Relaxed structures: Ca2WMoO8

The amount of N in Ca2WMoO8 was varied, by putting it in place of one O atom (site 1 of 4) in cells of 24 and 12 atoms. In each cell the atoms and the lattice relaxed.

N substituting for O (site 1 of 4) in Ca2WMoO8 (C2), 6.25% N, spin-polarized, relaxed in PBE (Quantum ESPRESSO):
24
Lattice="6.5918 -0.0451 -0.0207 -3.3072 3.7773 -4.5576 3.2282 7.6903 4.551" pbc="T T T"
O 3.802 3.254 -2.816
O 0.981 3.236 -2.447
W 2.04 4.719 -2.289
N 0.843 6.117 -2.114
O 3.712 6.135 -1.799
Ca -0.988 2.419 -1.513
Ca 2.233 8.124 -1.547
O 2.521 4.405 -0.481
O 5.852 10.103 -0.512
O 2.094 10.113 -0.301
O 5.307 4.316 -0.211
Mo 4.243 5.706 0.001
Mo 0.943 11.401 -0.021
O 2.017 1.375 0.177
O 5.337 7.067 0.212
O 5.824 1.358 0.517
O 2.549 7.074 0.48
Ca 2.16 3.332 1.504
Ca 5.497 9.023 1.505
O 3.704 5.289 1.794
O 7.519 5.27 2.102
W 2.043 6.74 2.265
O 7.501 8.09 2.414
O 3.675 8.116 2.74

N substituting for O (site 1 of 4) in Ca2WMoO8 (C2), 12.5% N, spin-polarized, relaxed in PBE (Quantum ESPRESSO):
12
Lattice="-0.0585 1.9826 4.5909 6.622 -0.0899 -0.0452 -3.3894 5.7983 0.0157" pbc="T T T"
O 2.009 1.367 0.184
O 5.815 1.351 0.506
Ca 2.144 3.322 1.504
O 3.75 5.241 1.728
O 0.93 5.242 2.15
W 5.368 0.943 2.261
N 4.158 2.326 2.44
O 0.393 2.388 2.789
Ca -1.045 4.418 3.059
O 2.488 6.397 4.099
O -1.268 6.401 4.324
Mo -2.416 7.696 4.597
